Relaxed structures: Mg15CuSi8

A second Cu atom was put on Mg sites at different distances from the first, in Cu-doped Mg2Si. All runs used one cell of 24 atoms, in which the atoms and the lattice relaxed.

Mg15CuSi8 (Cm), relaxed in r2SCAN:
{"group": "Cm", "cell": {"a": 13.92, "b": 8.259, "c": 10.537, "beta": 131.24}, "sites": [["Cu", "2a", 0.4632, 0, 0.0659], ["Mg", "2a", 0.0606, 0, 0.8376], ["Mg", "2a", 0.0613, 0.5, 0.8356], ["Mg", "2a", 0.2226, 0.5, 0.6643], ["Mg", "2a", 0.2306, 0, 0.6731], ["Mg", "2a", 0.4139, 0, 0.4402], ["Mg", "2a", 0.4153, 0.5, 0.4369], ["Mg", "2a", 0.4771, 0.5, 0.0555], ["Mg", "4b", 0.0222, 0.2542, 0.3244], ["Mg", "4b", 0.1892, 0.2606, 0.1662], ["Mg", "4b", 0.2778, 0.2433, 0.9403], ["Mg", "4b", 0.3351, 0.2528, 0.5637], ["Si", "2a", 0.1802, 0.5, 0.3592], ["Si", "2a", 0.1884, 0, 0.3737], ["Si", "2a", 0.3173, 0, 0.1297], ["Si", "2a", 0.3176, 0.5, 0.1223], ["Si", "4b", 0.0621, 0.2483, 0.6255], ["Si", "4b", 0.4395, 0.2337, 0.883]]}

Mg15CuSi8 (Cm), relaxed in PBEsol:
{"group": "Cm", "cell": {"a": 13.894, "b": 8.212, "c": 10.524, "beta": 131.2}, "sites": [["Cu", "2a", 0.4634, 0, 0.0662], ["Mg", "2a", 0.0607, 0, 0.8373], ["Mg", "2a", 0.063, 0.5, 0.8352], ["Mg", "2a", 0.2222, 0.5, 0.6639], ["Mg", "2a", 0.2288, 0, 0.671], ["Mg", "2a", 0.4142, 0.5, 0.4371], ["Mg", "2a", 0.4145, 0, 0.4419], ["Mg", "2a", 0.4761, 0.5, 0.0521], ["Mg", "4b", 0.022, 0.2525, 0.3244], ["Mg", "4b", 0.1897, 0.2594, 0.1666], ["Mg", "4b", 0.2785, 0.2427, 0.941], ["Mg", "4b", 0.3345, 0.2528, 0.5635], ["Si", "2a", 0.1778, 0.5, 0.356], ["Si", "2a", 0.1868, 0, 0.3701], ["Si", "2a", 0.319, 0, 0.1326], ["Si", "2a", 0.3194, 0.5, 0.1244], ["Si", "4b", 0.0629, 0.2475, 0.6277], ["Si", "4b", 0.4395, 0.2294, 0.8828]]}

Mg7CuSi4 (P-1), close pair, relaxed in r2SCAN:
{"group": "P-1", "cell": {"a": 8.034, "b": 8.045, "c": 8.826, "alpha": 103.95, "beta": 103.11, "gamma": 119.0}, "sites": [["Cu", "2i", 0.4658, 0.8541, 0.0654], ["Mg", "2i", 0.0308, 0.674, 0.9451], ["Mg", "2i", 0.0764, 0.0356, 0.8368], ["Mg", "2i", 0.0813, 0.228, 0.5646], ["Mg", "2i", 0.2346, 0.7041, 0.6824], ["Mg", "2i", 0.2778, 0.8045, 0.3259], ["Mg", "2i", 0.4109, 0.2693, 0.4352], ["Mg", "2i", 0.4472, 0.488, 0.1668], ["Si", "2i", 0.1872, 0.4341, 0.373], ["Si", "2i", 0.2029, 0.4639, 0.8857], ["Si", "2i", 0.3194, 0.0688, 0.6395], ["Si", "2i", 0.3342, 0.0706, 0.1181]]}

Mg7CuSi4 (P-1), close pair, relaxed in PBEsol:
{"group": "P-1", "cell": {"a": 8.014, "b": 8.021, "c": 8.802, "alpha": 103.92, "beta": 103.06, "gamma": 119.1}, "sites": [["Cu", "2i", 0.4659, 0.8544, 0.0652], ["Mg", "2i", 0.0312, 0.6751, 0.9467], ["Mg", "2i", 0.0739, 0.0349, 0.8372], ["Mg", "2i", 0.0811, 0.2275, 0.5649], ["Mg", "2i", 0.2323, 0.7028, 0.6813], ["Mg", "2i", 0.2769, 0.8039, 0.3261], ["Mg", "2i", 0.4112, 0.2687, 0.4359], ["Mg", "2i", 0.4462, 0.4866, 0.1669], ["Si", "2i", 0.1863, 0.4327, 0.3714], ["Si", "2i", 0.2052, 0.4669, 0.8859], ["Si", "2i", 0.3209, 0.0699, 0.643], ["Si", "2i", 0.3368, 0.0728, 0.1185]]}

Mg7CuSi4 (Cm), middle pair, relaxed in r2SCAN:
{"group": "Cm", "cell": {"a": 13.75, "b": 8.273, "c": 10.388, "beta": 129.8}, "sites": [["Cu", "2a", 0.1464, 0, 0.9354], ["Cu", "2a", 0.3737, 0, 0.0445], ["Mg", "2a", 0.1723, 0.5, 0.9501], ["Mg", "2a", 0.2323, 0.5, 0.5621], ["Mg", "2a", 0.2356, 0, 0.5727], ["Mg", "2a", 0.3136, 0, 0.3353], ["Mg", "2a", 0.3154, 0.5, 0.3456], ["Mg", "2a", 0.4738, 0.5, 0.1695], ["Mg", "4b", 0.0256, 0.2538, 0.4313], ["Mg", "4b", 0.0867, 0.2518, 0.0732], ["Mg", "4b", 0.2715, 0.2522, 0.8258], ["Mg", "4b", 0.4551, 0.2483, 0.6851], ["Si", "2a", 0.071, 0, 0.6396], ["Si", "2a", 0.0732, 0.5, 0.6325], ["Si", "2a", 0.444, 0, 0.8851], ["Si", "2a", 0.4458, 0.5, 0.8799], ["Si", "4b", 0.205, 0.2427, 0.3922], ["Si", "4b", 0.3075, 0.2308, 0.1162]]}

Mg7CuSi4 (Cm), middle pair, relaxed in PBEsol:
{"group": "Cm", "cell": {"a": 13.685, "b": 8.233, "c": 10.398, "beta": 129.9}, "sites": [["Cu", "2a", 0.1474, 0, 0.9362], ["Cu", "2a", 0.3781, 0, 0.0461], ["Mg", "2a", 0.1754, 0.5, 0.9534], ["Mg", "2a", 0.2305, 0.5, 0.5596], ["Mg", "2a", 0.2344, 0, 0.5724], ["Mg", "2a", 0.3129, 0, 0.3349], ["Mg", "2a", 0.3148, 0.5, 0.3455], ["Mg", "2a", 0.4758, 0.5, 0.1706], ["Mg", "4b", 0.0245, 0.2535, 0.4322], ["Mg", "4b", 0.0861, 0.2512, 0.0717], ["Mg", "4b", 0.2715, 0.2523, 0.826], ["Mg", "4b", 0.455, 0.2471, 0.6858], ["Si", "2a", 0.072, 0, 0.6434], ["Si", "2a", 0.0742, 0.5, 0.6354], ["Si", "2a", 0.444, 0.5, 0.8763], ["Si", "2a", 0.4444, 0, 0.8831], ["Si", "4b", 0.2024, 0.242, 0.3892], ["Si", "4b", 0.3084, 0.2262, 0.1167]]}

Mg7CuSi4 (Pm), far pair, relaxed in r2SCAN:
{"group": "Pm", "cell": {"a": 6.922, "b": 4.078, "c": 7.828, "beta": 90.38}, "sites": [["Cu", "1b", 0.6195, 0.5, 0.943], ["Mg", "1a", 0.3666, 0, 0.0601], ["Mg", "1a", 0.4761, 0, 0.6833], ["Mg", "1a", 0.8554, 0, 0.4363], ["Mg", "1a", 0.9612, 0, 0.832], ["Mg", "1b", 0.0287, 0.5, 0.1561], ["Mg", "1b", 0.1424, 0.5, 0.5611], ["Mg", "1b", 0.5368, 0.5, 0.326], ["Si", "1a", 0.2505, 0, 0.3746], ["Si", "1a", 0.7431, 0, 0.11], ["Si", "1b", 0.2658, 0.5, 0.8732], ["Si", "1b", 0.7539, 0.5, 0.6443]]}

Mg7CuSi4 (Pm), far pair, relaxed in PBEsol:
{"group": "Pm", "cell": {"a": 6.898, "b": 4.068, "c": 7.805, "beta": 90.46}, "sites": [["Cu", "1b", 0.379, 0.5, 0.055], ["Mg", "1a", 0.0356, 0, 0.1681], ["Mg", "1a", 0.1464, 0, 0.5631], ["Mg", "1a", 0.5242, 0, 0.3168], ["Mg", "1a", 0.6339, 0, 0.9403], ["Mg", "1b", 0.4638, 0.5, 0.6743], ["Mg", "1b", 0.8586, 0.5, 0.4399], ["Mg", "1b", 0.9721, 0.5, 0.8449], ["Si", "1a", 0.257, 0, 0.891], ["Si", "1a", 0.7504, 0, 0.6268], ["Si", "1b", 0.2466, 0.5, 0.3515], ["Si", "1b", 0.7324, 0.5, 0.1283]]}
